Relaxed structures: HgSe

Films of HgSe with (10-10) faces were cut to different thicknesses. Each has the bulk's composition, and bare surfaces. The in-plane lattice was held at the bulk's, and all atoms relaxed.

The (10-10) surface of HgSe (P3121), 6.1 Å film, relaxed in PBEsol (Quantum ESPRESSO):
10
Lattice="4.2635 0 0 0 9.6743 0 0 0 17.8768" pbc="T T F"
Se 1.22 1.523 6.88
Se 3.387 4.751 6.969
Hg 3.295 0.185 7.287
Hg 1.377 5.969 7.976
Hg 3.467 3.225 8.938
Se 0.129 8.062 8.938
Hg 1.377 0.48 9.901
Hg 3.295 6.264 10.59
Se 3.387 1.699 10.907
Se 1.22 4.927 10.997

The (10-10) surface of HgSe (P3121), 9.8 Å film, relaxed in PBEsol (Quantum ESPRESSO):
16
Lattice="4.2635 0 0 0 9.6743 0 0 0 21.5536" pbc="T T F"
Se 1.784 1.385 6.363
Se 3.229 4.914 6.875
Hg 3.908 0.2 7.067
Hg 1.322 6.184 7.871
Hg 2.907 3.01 8.492
Se 4.125 7.959 8.946
Hg 1.315 0.061 10.051
Se 3.146 1.691 10.632
Se 1.014 4.759 10.922
Hg 3.447 6.388 11.502
Se 1.993 8.165 12.607
Hg 0.775 3.44 13.061
Hg 3.454 0.266 13.682
Hg 1.777 6.25 14.486
Se 1.097 1.536 14.679
Se 3.916 5.065 15.19

The (10-10) surface of HgSe (P3121), 13.5 Å film, relaxed in PBEsol (Quantum ESPRESSO):
22
Lattice="4.2635 0 0 0 9.6743 0 0 0 25.2303" pbc="T T F"
Se 1.921 1.327 6.268
Se 3.216 4.914 6.822
Hg 4.055 0.172 7.045
Hg 1.278 6.146 7.82
Hg 2.861 2.947 8.392
Se 4.143 7.967 8.937
Hg 1.436 9.592 10.118
Se 3.146 1.706 10.593
Se 1.034 4.848 10.724
Hg 3.435 6.33 11.546
Hg 1.271 3.225 12.615
Se 1.94 8.062 12.615
Hg 3.435 0.12 13.684
Se 1.034 1.601 14.506
Se 3.146 4.744 14.637
Hg 1.436 6.532 15.113
Se 4.143 8.157 16.294
Hg 2.861 3.502 16.838
Hg 1.278 0.304 17.411
Hg 4.055 6.278 18.186
Se 3.216 1.535 18.409
Se 1.921 5.123 18.963
